Computed properties of SnGe4C (Cm)

The starting structure is that of Ge (Fd-3m), with 1/6 of the Ge replaced by Sn and 1/6 of the Ge replaced by C in one ordered arrangement.

Method
VASP relaxed the cell in PBEsol, with PBE PAW potentials (C, Ge_d, Sn_d), a 520 eV cutoff, Gaussian smearing of 0.1 eV. A copy was also relaxed with the machine-learned potential PET-OMat-S.

Computing times, on virtual CPUs of a shared server
Method | k-points | One run
PBEsol (VASP) | 8×5×8 | 3.4 min on 12 CPUs
r2SCAN (VASP) | 8×5×8 | 4.3 min on 8 CPUs
PET-OMat-S | n/a | under 1 s on 1 CPU
One run is the wall time to compute the 12-atom cell from scratch, at fixed geometry with those k-points, plus any analysis of its bands, orbitals and charges, which differs between methods.

The density of states is a broadened average over interpolated bands, and can be 20% or more from the value at the Fermi level itself. The formation energy's elemental references include diamond-cubic C.

Structure
data_SnGe4C
_symmetry_space_group_name_H-M 'Cm'
_symmetry_Int_Tables_number 8
_cell_length_a 20.33
_cell_length_b 3.85
_cell_length_c 6.706
_cell_angle_alpha 90
_cell_angle_beta 109.19
_cell_angle_gamma 90
loop_
_atom_site_label
_atom_site_fract_x
_atom_site_fract_y
_atom_site_fract_z
C1 0.3372 0 0.6522
C2 0.8318 0 0.1869
Ge1 0.9936 0 0.977
Ge2 0.4415 0 0.7688
Ge3 0.8051 0 0.4676
Ge4 0.6735 0 0.3373
Ge5 0.1223 0 0.1242
Ge6 0.5017 0 0.5174
Ge7 0.1683 0 0.838
Ge8 0.6267 0 0.624
Sn1 0.9447 0 0.2802
Sn2 0.3036 0 0.9766

Properties
Formation energy (eV/atom): PBEsol gives 0.443, PET-OMat-S gives 0.436
Volume per atom (Å³): PBEsol gives 20.66, PET-OMat-S gives 21.56
Bulk modulus (GPa): PET-OMat-S gives 63
Density of states within 0.4 eV of E_F (states/eV per atom): PBEsol gives 0.14

It has no band gap in PBEsol.

Stability
At 0 K, PET-OMat-S finds no imaginary vibration in a supercell of 48 atoms. In PBEsol it is unstable against its elements.